Relaxed structures: Hf3GeO8

In Hf3GeO8, every Ge atom was replaced by Zr, Nb or Sn. Each began in the structure of Hf3GeO8, and the atoms and the lattice relaxed within its symmetry.

Hf3NbO8 (Pmm2), relaxed in PBEsol (VASP):
{"group": "Pmm2", "cell": {"a": 3.551, "b": 7.088, "c": 5.089}, "sites": [["Hf", "1b", 0, 0.5, 0.997], ["Hf", "2h", 0.5, 0.2501, 0.4989], ["Nb", "1a", 0, 0, 0.9991], ["O", "1c", 0.5, 0, 0.2962], ["O", "1c", 0.5, 0, 0.8072], ["O", "1d", 0.5, 0.5, 0.2935], ["O", "1d", 0.5, 0.5, 0.7935], ["O", "2g", 0, 0.248, 0.2031], ["O", "2g", 0, 0.2506, 0.7048]]}

Hf3ZrO8 (Pmm2), held on the lattice of Hf3GeO8, relaxed in PBEsol (VASP):
{"group": "Pmm2", "cell": {"a": 3.486, "b": 7.027, "c": 5.247}, "sites": [["Hf", "1b", 0, 0.5, 0.9998], ["Hf", "2h", 0.5, 0.2507, 0.4994], ["O", "1c", 0.5, 0, 0.3019], ["O", "1c", 0.5, 0, 0.7959], ["O", "1d", 0.5, 0.5, 0.3005], ["O", "1d", 0.5, 0.5, 0.8003], ["O", "2g", 0, 0.2515, 0.2011], ["O", "2g", 0, 0.2524, 0.6998], ["Zr", "1a", 0, 0, 0.0012]]}
